Relaxed structures: WMo3S3Te5

One point defect at a time was put into WMo3S3Te5: Mo vacancy (site 1 of 3); Mo vacancy (site 3 of 3); Te interstitial. The perfect cell has 24 atoms. Its lattice was held, and the atoms relaxed.

WMo3S3Te5 (Cm), relaxed in rVV10:
{"group": "Cm", "cell": {"a": 27.903, "b": 3.456, "c": 5.95, "beta": 99.76}, "sites": [["Mo", "2a", 0.123, 0.5, 0.0075], ["Mo", "2a", 0.1234, 0, 0.4723], ["Mo", "2a", 0.3794, 0.5, 0.5233], ["S", "2a", 0.0677, 0.5, 0.2815], ["S", "2a", 0.1794, 0.5, 0.3693], ["S", "2a", 0.433, 0, 0.7214], ["Te", "2a", 0.0556, 0, 0.7673], ["Te", "2a", 0.1899, 0, 0.8746], ["Te", "2a", 0.3081, 0, 0.6187], ["Te", "2a", 0.3127, 0.5, 0.1283], ["Te", "2a", 0.448, 0.5, 0.2347], ["W", "2a", 0.3798, 0, 0.0012]]}

A neutral Mo vacancy (site 1 of 3) in WMo3S3Te5 (Cm), 24-atom cell, relaxed in r2SCAN+rVV10:
23
Lattice="-1.3152 -3.4019 5.714 1.3152 -3.4019 -5.714 12.8555 1.701 5.4262" pbc="T T T"
Te 2.404 -3.399 -3.771
Mo 3.765 -3.402 -1.394
S 2.136 -5.101 -0.827
S 2.148 -1.703 -0.815
S 8.998 -3.401 -0.101
Te 5.435 -1.705 -0.074
Mo 10.336 -1.64 0.96
W 3.123 -5.104 1.342
W 3.124 -1.7 1.352
Te 1.09 -3.405 1.948
Te 8.274 -4.911 2.825
Te 4.652 -3.404 2.782
Te 8.272 -1.888 2.821
Te 4.668 0.002 2.777
Te 11.798 -1.421 3.315
Mo 9.613 -0.001 4.195
Mo 2.447 -3.402 4.328
Te 4.121 -1.697 5.636
S 7.479 -3.402 5.827
S 10.515 -3.402 5.88
S 10.682 0 6.275
Mo 9.019 -1.762 6.674
Te 10.485 -1.987 9.027

A neutral Mo vacancy (site 1 of 3) in WMo3S3Te5 (Cm), 24-atom cell, relaxed in rVV10:
23
Lattice="-1.3504 -3.456 5.7946 1.3504 -3.456 -5.7946 12.8545 1.728 5.4231" pbc="T T T"
Te 2.388 -3.452 -3.867
Mo 3.771 -3.456 -1.448
S 2.121 -5.182 -0.879
S 2.138 -1.73 -0.863
S 9.017 -3.456 -0.147
Te 5.471 -1.732 -0.103
Mo 10.366 -1.659 0.93
W 3.11 -5.186 1.322
W 3.113 -1.726 1.335
Te 1.04 -3.459 1.932
Te 8.257 -5.009 2.802
Te 4.662 -3.459 2.792
Te 8.253 -1.901 2.803
Te 4.681 0.003 2.788
Te 11.834 -1.458 3.331
Mo 9.621 0 4.211
Mo 2.417 -3.456 4.357
Te 4.122 -1.724 5.687
S 7.456 -3.457 5.859
S 10.534 -3.456 5.929
S 10.697 0.001 6.327
Mo 9.017 -1.797 6.723
Te 10.484 -2 9.125

A neutral Mo vacancy (site 3 of 3) in WMo3S3Te5 (Cm), 24-atom cell, relaxed in r2SCAN+rVV10:
23
Lattice="-1.3152 -3.4019 5.714 1.3152 -3.4019 -5.714 12.8555 1.701 5.4262" pbc="T T T"
Te 2.318 -3.401 -3.696
Mo 3.68 -3.401 -1.319
S 2.056 -5.1 -0.745
S 2.056 -1.704 -0.749
Te 5.35 -1.702 0.004
W 3.033 -5.098 1.427
W 3.027 -1.706 1.421
Te 9.905 -1.701 1.825
Te 0.99 -3.403 2.031
Te 8.16 -5.102 2.701
Te 4.575 -0.005 2.848
Te 4.576 -3.397 2.855
Te 11.904 -1.701 3.708
Mo 9.528 -3.129 4.174
Mo 9.528 -0.272 4.174
Mo 2.362 -3.403 4.4
S 7.571 -3.182 5.324
S 7.571 -0.22 5.323
Te 4.026 -1.7 5.712
S 10.614 -3.34 6.222
S 10.615 -0.062 6.221
Mo 9.003 -1.701 6.694
Te 10.125 -1.701 9.203

A neutral Mo vacancy (site 3 of 3) in WMo3S3Te5 (Cm), 24-atom cell, relaxed in rVV10:
23
Lattice="-1.3504 -3.456 5.7946 1.3504 -3.456 -5.7946 12.8545 1.728 5.4231" pbc="T T T"
Te 2.314 -3.455 -3.795
Mo 3.702 -3.455 -1.376
S 2.057 -5.179 -0.798
S 2.058 -1.733 -0.802
Te 5.401 -1.73 -0.025
W 3.034 -5.179 1.409
W 3.027 -1.733 1.402
Te 9.838 -1.728 1.832
Te 0.952 -3.457 2.016
Te 8.153 -5.184 2.69
Te 4.601 -3.451 2.864
Te 4.602 -0.006 2.855
Te 11.942 -1.729 3.708
Mo 9.518 -3.176 4.208
Mo 9.518 -0.28 4.208
Mo 2.345 -3.457 4.427
S 7.525 -3.223 5.338
S 7.525 -0.233 5.338
Te 4.037 -1.727 5.763
S 10.62 -3.393 6.279
S 10.621 -0.063 6.279
Mo 8.999 -1.728 6.733
Te 10.119 -1.728 9.293
